Rb2CrI6O18 (P-1)

The starting structure is that of K2TiI6O18 (R-3), with Ti replaced by Cr, and K replaced by Rb.

Method
VASP relaxed the atoms and the lattice in PBE+U, with PBE PAW potentials (O, Cr_pv, Rb_sv, I), a 520 eV cutoff, Gaussian smearing of 0.05 eV, U = 3.7 eV on Cr d and 3×3×3 k-points along the computed cell's own vectors. r2SCAN was run once at that geometry, with no U, from the same starting spins. Its potential for Cr has the 3p shell in the core. The spins are collinear and spin–orbit coupling is left out, so no moment has an orbital part. An atom's moment is the part within a sphere round it, so the atoms' moments needn't add up to the cell's. In a test, such moments on V to Ni lay typically 0.2 to 0.4 μB from measured ordered moments.

Computing times, on virtual CPUs of a shared Intel Xeon server
Method | k-points | Work | Runs | Total CPU time
PBE+U (VASP) | 3×3×3 | 1 cell of 27 atoms, relaxed | 12 | 6.5 h
r2SCAN (VASP) | 3×3×3 | 1 cell of 27 atoms, fixed geometry | 1 | 2.2 h
A total includes any relaxation, mostly from another method's geometry, and further runs for band edges, spin states, other properties or references, whose cells and meshes can differ.

The PBE+U formation energy is against the pure elements, each relaxed by the same method but with no U on Cr. It includes the fitted corrections of Wang et al. (2021) that the Materials Project uses: −0.687 eV for each O and −1.999 eV for each Cr. In a test on known compounds, such values lay typically 0.05 eV per atom from measured enthalpies, and over 0.18 in one case of ten. It doesn't show whether the crystal is stable against other compounds.

Structure
The crystal is triclinic, P-1 (No. 2), with a = 7.720 Å, b = 7.803 Å, c = 7.810 Å, α = 97.4°, β = 96.6°, γ = 97.1°. These and the sites are of the conventional cell, and the computed one has 27 atoms.

Element | Site | Position | Spin moment in PBE+U (μB) | Spin moment in r2SCAN (μB)
O | 2i | 0.1710, 0.9480, 0.1877 | −0.01 | 0.00
O | 2i | 0.1885, 0.1649, 0.9555 | −0.05 | −0.04
O | 2i | 0.9490, 0.1843, 0.1711 | −0.03 | −0.03
O | 2i | 0.1069, 0.5937, 0.2089 | 0.00 | 0.00
O | 2i | 0.2064, 0.1116, 0.5964 | 0.00 | 0.00
O | 2i | 0.5906, 0.2070, 0.1080 | 0.00 | 0.00
O | 2i | 0.5954, 0.1875, 0.6010 | −0.01 | −0.01
O | 2i | 0.5992, 0.5983, 0.1821 | 0.00 | 0.00
O | 2i | 0.1915, 0.6000, 0.5997 | 0.00 | 0.00
Cr | 1a | 0, 0, 0 | 2.17 | 2.10
Rb | 2i | 0.3273, 0.3285, 0.3305 | 0.00 | 0.00
I | 2i | 0.1648, 0.7984, 0.3586 | 0.00 | 0.01
I | 2i | 0.3606, 0.1650, 0.7978 | 0.00 | 0.00
I | 2i | 0.7964, 0.3577, 0.1643 | 0.01 | 0.01

Results
Property | Method and value
Net spin moment of the 27-atom cell | PBE+U gives 2.00 μB, r2SCAN gives 2.00 μB
Formation energy | PBE+U gives −1.154 eV/atom
Volume | PBE+U gives 16.99 Å³ per atom

In PBE+U the state given has parallel spins, and a gap at the computed k-points. Its spins started with sizes of 4 μB on Cr. The crystal was relaxed from a start with parallel spins. No other order was tried, so the true one is left open. While the symmetry was kept, the lowest of these states had partly filled d levels and no gap. So it was relaxed again with no symmetry, which lets the d orbitals fill otherwise. That lowered it by 7 meV per atom, and gave the structure and values here. The orders weren't compared again. Any distortions of under 0.02 Å were then averaged out. The crystal started in the space group R-3 and ended in P-1. That change may belong to this one state at 0 K, and need not be seen in a sample.